Relaxed structures: BaCuAlSi2

In BaCuAlSi2, every Al atom was replaced by Ga or In. Each began in the structure of BaCuAlSi2, and the atoms and the lattice relaxed within its symmetry.

BaCuAlSi2 (I-4m2), relaxed in vdW-DF3-opt1 (Quantum ESPRESSO):
{"group": "I-4m2", "cell": {"a": 4.372, "c": 10.213}, "sites": [["Al", "2c", 0, 0.5, 0.25], ["Ba", "2a", 0, 0, 0], ["Cu", "2d", 0, 0.5, 0.75], ["Si", "4e", 0, 0, 0.3778]]}

BaCuAlSi2 (I-4m2), relaxed in MS-B86bl (VASP):
{"group": "I-4m2", "cell": {"a": 4.389, "c": 10.282}, "sites": [["Al", "2c", 0, 0.5, 0.25], ["Ba", "2a", 0, 0, 0], ["Cu", "2d", 0, 0.5, 0.75], ["Si", "4e", 0, 0, 0.3787]]}

BaCuAlSi2 (I-4m2), relaxed in HISS (our DFT code):
{"group": "I-4m2", "cell": {"a": 4.391, "c": 10.231}, "sites": [["Al", "2c", 0, 0.5, 0.25], ["Ba", "2a", 0, 0, 0], ["Cu", "2d", 0, 0.5, 0.75], ["Si", "4e", 0, 0, 0.38]]}

BaCuGaSi2 (I-4m2), relaxed in PBEsol (our DFT code):
{"group": "I-4m2", "cell": {"a": 4.388, "c": 9.963}, "sites": [["Ba", "2a", 0, 0, 0], ["Cu", "2d", 0, 0.5, 0.75], ["Ga", "2c", 0, 0.5, 0.25], ["Si", "4e", 0, 0, 0.3774]]}

BaCuGaSi2 (I-4m2), relaxed in vdW-DF3-opt1 (Quantum ESPRESSO):
{"group": "I-4m2", "cell": {"a": 4.423, "c": 9.981}, "sites": [["Ba", "2a", 0, 0, 0], ["Cu", "2d", 0, 0.5, 0.75], ["Ga", "2c", 0, 0.5, 0.25], ["Si", "4e", 0, 0, 0.3771]]}

BaCuGaSi2 (I-4m2), relaxed in MS-B86bl (VASP):
{"group": "I-4m2", "cell": {"a": 4.438, "c": 10.065}, "sites": [["Ba", "2a", 0, 0, 0], ["Cu", "2d", 0, 0.5, 0.75], ["Ga", "2c", 0, 0.5, 0.25], ["Si", "4e", 0, 0, 0.3781]]}

BaCuGaSi2 (I-4m2), relaxed in HSE06 (our DFT code):
{"group": "I-4m2", "cell": {"a": 4.441, "c": 10.089}, "sites": [["Ba", "2a", 0, 0, 0], ["Cu", "2d", 0, 0.5, 0.75], ["Ga", "2c", 0, 0.5, 0.25], ["Si", "4e", 0, 0, 0.3796]]}

BaCuGaSi2 (I-4m2), relaxed in HISS (our DFT code):
{"group": "I-4m2", "cell": {"a": 4.428, "c": 10.054}, "sites": [["Ba", "2a", 0, 0, 0], ["Cu", "2d", 0, 0.5, 0.75], ["Ga", "2c", 0, 0.5, 0.25], ["Si", "4e", 0, 0, 0.3798]]}

BaCuInSi2 (I-4m2), relaxed in PBEsol (our DFT code):
{"group": "I-4m2", "cell": {"a": 4.497, "c": 10.358}, "sites": [["Ba", "2a", 0, 0, 0], ["Cu", "2d", 0, 0.5, 0.75], ["In", "2c", 0, 0.5, 0.25], ["Si", "4e", 0, 0, 0.3838]]}

BaCuInSi2 (I-4m2), relaxed in vdW-DF3-opt1 (Quantum ESPRESSO):
{"group": "I-4m2", "cell": {"a": 4.532, "c": 10.376}, "sites": [["Ba", "2a", 0, 0, 0], ["Cu", "2d", 0, 0.5, 0.75], ["In", "2c", 0, 0.5, 0.25], ["Si", "4e", 0, 0, 0.3836]]}

BaCuInSi2 (I-4m2), relaxed in MS-B86bl (VASP):
{"group": "I-4m2", "cell": {"a": 4.553, "c": 10.457}, "sites": [["Ba", "2a", 0, 0, 0], ["Cu", "2d", 0, 0.5, 0.75], ["In", "2c", 0, 0.5, 0.25], ["Si", "4e", 0, 0, 0.3843]]}

BaCuInSi2 (I-4m2), relaxed in HSE06 (our DFT code):
{"group": "I-4m2", "cell": {"a": 4.551, "c": 10.493}, "sites": [["Ba", "2a", 0, 0, 0], ["Cu", "2d", 0, 0.5, 0.75], ["In", "2c", 0, 0.5, 0.25], ["Si", "4e", 0, 0, 0.3854]]}

BaCuInSi2 (I-4m2), relaxed in HISS (our DFT code):
{"group": "I-4m2", "cell": {"a": 4.539, "c": 10.455}, "sites": [["Ba", "2a", 0, 0, 0], ["Cu", "2d", 0, 0.5, 0.75], ["In", "2c", 0, 0.5, 0.25], ["Si", "4e", 0, 0, 0.3856]]}

BaCuInSi2 (I-4m2), held on the lattice of BaCuAlSi2, relaxed in r2SCAN (our DFT code):
{"group": "I-4m2", "cell": {"a": 4.392, "c": 10.287}, "sites": [["Ba", "2a", 0, 0, 0], ["Cu", "2d", 0, 0.5, 0.75], ["In", "2c", 0, 0.5, 0.25], ["Si", "4e", 0, 0, 0.3848]]}

BaCuInSi2 (I-4m2), held on the lattice of BaCuAlSi2, relaxed in PBEsol (our DFT code):
{"group": "I-4m2", "cell": {"a": 4.343, "c": 10.186}, "sites": [["Ba", "2a", 0, 0, 0], ["Cu", "2d", 0, 0.5, 0.75], ["In", "2c", 0, 0.5, 0.25], ["Si", "4e", 0, 0, 0.3846]]}

BaCuInSi2 (I-4m2), held on the lattice of BaCuAlSi2, relaxed in vdW-DF3-opt1 (Quantum ESPRESSO):
{"group": "I-4m2", "cell": {"a": 4.372, "c": 10.215}, "sites": [["Ba", "2a", 0, 0, 0], ["Cu", "2d", 0, 0.5, 0.75], ["In", "2c", 0, 0.5, 0.25], ["Si", "4e", 0, 0, 0.3844]]}

BaCuInSi2 (I-4m2), held on the lattice of BaCuAlSi2, relaxed in MS-B86bl (VASP):
{"group": "I-4m2", "cell": {"a": 4.389, "c": 10.278}, "sites": [["Ba", "2a", 0, 0, 0], ["Cu", "2d", 0, 0.5, 0.75], ["In", "2c", 0, 0.5, 0.25], ["Si", "4e", 0, 0, 0.3849]]}

BaCuInSi2 (I-4m2), held on the lattice of BaCuAlSi2, relaxed in HSE06 (our DFT code):
{"group": "I-4m2", "cell": {"a": 4.399, "c": 10.255}, "sites": [["Ba", "2a", 0, 0, 0], ["Cu", "2d", 0, 0.5, 0.75], ["In", "2c", 0, 0.5, 0.25], ["Si", "4e", 0, 0, 0.3856]]}

BaCuInSi2 (I-4m2), held on the lattice of BaCuAlSi2, relaxed in HISS (our DFT code):
{"group": "I-4m2", "cell": {"a": 4.392, "c": 10.226}, "sites": [["Ba", "2a", 0, 0, 0], ["Cu", "2d", 0, 0.5, 0.75], ["In", "2c", 0, 0.5, 0.25], ["Si", "4e", 0, 0, 0.3856]]}
